Relaxed structures: Sc4AlN5

Biaxial strain was applied to Sc4AlN5 in the (010) plane. Positive strain is tensile. Indices refer to the conventional cell of the ordered crystal (C2/m). On the cubic axes of the simpler crystal in which Al and Sc aren't told apart, (010) is of the type {110}. The atoms and the rest of the lattice relaxed, so that the only stress is the imposed one.

Sc4AlN5 (C2/m), -2% biaxial strain in the (010) plane, relaxed in PBE (VASP):
{"group": "C2/m", "cell": {"a": 10.194, "b": 3.17, "c": 7.538, "beta": 119.15}, "sites": [["Al", "2b", 0, 0.5, 0], ["N", "2d", 0, 0.5, 0.5], ["N", "4i", 0.0942, 0, 0.9057], ["N", "4i", 0.1954, 0.5, 0.2904], ["Sc", "4i", 0.1003, 0, 0.397], ["Sc", "4i", 0.2001, 0.5, 0.8036]]}

Sc4AlN5 (C2/m), -1% biaxial strain in the (010) plane, relaxed in PBE (VASP):
{"group": "C2/m", "cell": {"a": 10.298, "b": 3.154, "c": 7.615, "beta": 119.15}, "sites": [["Al", "2b", 0, 0.5, 0], ["N", "2d", 0, 0.5, 0.5], ["N", "4i", 0.0941, 0, 0.9061], ["N", "4i", 0.196, 0.5, 0.2912], ["Sc", "4i", 0.0999, 0, 0.3964], ["Sc", "4i", 0.2004, 0.5, 0.8034]]}

Sc4AlN5 (C2/m), +1% biaxial strain in the (010) plane, relaxed in PBE (VASP):
{"group": "C2/m", "cell": {"a": 10.506, "b": 3.126, "c": 7.769, "beta": 119.15}, "sites": [["Al", "2b", 0, 0.5, 0], ["N", "2d", 0, 0.5, 0.5], ["N", "4i", 0.0939, 0, 0.907], ["N", "4i", 0.1971, 0.5, 0.2927], ["Sc", "4i", 0.0992, 0, 0.3953], ["Sc", "4i", 0.2013, 0.5, 0.803]]}

Sc4AlN5 (C2/m), +2% biaxial strain in the (010) plane, relaxed in PBE (VASP):
{"group": "C2/m", "cell": {"a": 10.61, "b": 3.113, "c": 7.846, "beta": 119.15}, "sites": [["Al", "2b", 0, 0.5, 0], ["N", "2d", 0, 0.5, 0.5], ["N", "4i", 0.0937, 0, 0.9074], ["N", "4i", 0.1976, 0.5, 0.2935], ["Sc", "4i", 0.0988, 0, 0.3948], ["Sc", "4i", 0.2018, 0.5, 0.8028]]}

Sc4AlN5 (C2/m), +2% biaxial strain in the (010) plane, other dimensions held, relaxed in PBE (VASP):
{"group": "C2/m", "cell": {"a": 10.61, "b": 3.139, "c": 7.846, "beta": 119.15}, "sites": [["Al", "2b", 0, 0.5, 0], ["N", "2d", 0, 0.5, 0.5], ["N", "4i", 0.094, 0, 0.9072], ["N", "4i", 0.1972, 0.5, 0.293], ["Sc", "4i", 0.0986, 0, 0.3947], ["Sc", "4i", 0.202, 0.5, 0.8029]]}
